Relaxed structures: NbMoSe3Te

One point defect at a time was put into strained NbMoSe3Te: Se vacancy (site 2 of 3); Mo-on-Se antisite (site 2 of 3). The perfect cell has 24 atoms. Its lattice was held, and the atoms relaxed.

NbMoSe3Te (P3m1), under +0.8% of biaxial strain in the (0001) plane (on the ordered crystal's own axes), relaxed in rev-vdW-DF2 (VASP):
{"group": "P3m1", "cell": {"a": 3.42, "c": 13.241}, "sites": [["Mo", "1c", "2/3", "1/3", 0.7439], ["Nb", "1a", 0, 0, 0.2639], ["Se", "1a", 0, 0, 0.6203], ["Se", "1a", 0, 0, 0.8677], ["Se", "1c", "2/3", "1/3", 0.3893], ["Te", "1c", "2/3", "1/3", 0.115]]}

A neutral Se vacancy (site 2 of 3) in NbMoSe3Te (P3m1), under +0.8% of biaxial strain in the (0001) plane (on the ordered crystal's own axes), 24-atom cell, relaxed in rev-vdW-DF2 (VASP):
{"group": "P3m1", "cell": {"a": 6.839, "c": 13.241}, "sites": [["Mo", "1a", 0, 0, 0.2551], ["Mo", "3d", 0.0002, 0.5001, 0.2551], ["Nb", "1c", "2/3", "1/3", 0.7403], ["Nb", "3d", 0.1851, 0.3701, 0.7395], ["Se", "1c", "2/3", "1/3", 0.1319], ["Se", "1c", "2/3", "1/3", 0.3787], ["Se", "3d", 0.1663, 0.3326, 0.1313], ["Se", "3d", 0.1666, 0.3331, 0.3787], ["Se", "3d", 0.5025, 0.0051, 0.6092], ["Te", "1a", 0, 0, 0.8664], ["Te", "3d", 0.0008, 0.5004, 0.8925]]}

A neutral Mo-on-Se antisite (site 2 of 3) in NbMoSe3Te (P3m1), under +0.8% of biaxial strain in the (0001) plane (on the ordered crystal's own axes), 24-atom cell, relaxed in rev-vdW-DF2 (VASP):
{"group": "P3m1", "cell": {"a": 6.839, "c": 13.241}, "sites": [["Mo", "1a", 0, 0, 0.2587], ["Mo", "1a", 0, 0, 0.5966], ["Mo", "3d", 0.5006, 0.0013, 0.2606], ["Nb", "1c", "2/3", "1/3", 0.7369], ["Nb", "3d", 0.1533, 0.3067, 0.7304], ["Se", "1c", "2/3", "1/3", 0.1358], ["Se", "1c", "2/3", "1/3", 0.3842], ["Se", "3d", 0.165, 0.3301, 0.3841], ["Se", "3d", 0.1675, 0.335, 0.1363], ["Se", "3d", 0.5014, 0.0029, 0.6069], ["Te", "1a", 0, 0, 0.894], ["Te", "3d", 0.5001, 0.0002, 0.8796]]}
